IrC4N2H4Br2 (Cmmm)

IrC4N2H4Br2 was built from CoC4N2H4Cl2 (Cmmm) by replacing Cl by Br, then replacing Co by Ir.

How was it computed?
We optimised the atoms and lattice with plane-wave r2SCAN+rVV10 in our DFT code, keeping the symmetry. For comparison we relaxed it with rVV10 (our DFT code) and LDA (VASP).

Computing times, on virtual CPUs of a shared AMD EPYC server
Method | k-points | One run
r2SCAN+rVV10 (our DFT code) | 5×5×8 | 31 s on 1 CPU
r2SCAN+rVV10 (VASP) | 5×5×8 | not given
rVV10 (our DFT code) | 5×5×8 | 25 s on 1 CPU
LDA (VASP) | 5×5×8 | not given
r2SCAN (our DFT code) | 5×5×8 | 20 s on 1 CPU
SCAN+rVV10 (VASP) | 5×5×8 | not given
HSE06 (our DFT code) | 5×5×8 | 35 s on 4 CPUs
One run is the wall time to compute the 13-atom cell from scratch, at fixed geometry with those k-points, plus any analysis of its bands, orbitals and charges, which differs between methods.

The formation energy's elemental references include the Br2 molecule and diamond-cubic C. The density of states is a broadened average over interpolated bands, and can be 20% or more from the value at the Fermi level itself. A review of the runs doubts the band gap and density of states, as a missing or small moment may come from starting with too little spin, or none.

Where are the atoms?
The crystal is orthorhombic (Cmmm). Its primitive cell in POSCAR format:
IrC4N2H4Br2
1.0
3.4482 -6.1997 0
3.4482 6.1997 0
0 0 3.7156
H C N Br Ir
4 4 2 2 1
Direct
0.8449 0.5095 0
0.1551 0.4905 0
0.5095 0.8449 0
0.4905 0.1551 0
0.6916 0.507 0
0.3084 0.493 0
0.507 0.6916 0
0.493 0.3084 0
0.2945 0.2945 0
0.7055 0.7055 0
0.8582 0.1418 0.5
0.1418 0.8582 0.5
0 0 0

What does the calculation predict?
Property | r2SCAN+rVV10 | rVV10 | LDA
Formation energy (eV/atom) | −0.121 | −0.139 | −0.193
Volume per atom (Å³) | 12.22 | 12.69 | 11.76
Bulk modulus (GPa) | n/a | 36 | n/a
Density of states within 0.4 eV of E_F (states/eV per atom) | 0.23 | 0.25 | 0.22
Shear modulus (GPa) | n/a | 17 | n/a

It has no band gap in r2SCAN+rVV10, and the states at the Fermi level are mainly Ir d and Br p. It has none in HSE06 either. The hybrid HSE06 in the program VASP has no result, as it failed a test of convergence.

What is known of its stability?
At 0 K, rVV10 finds no imaginary vibration at the zone centre.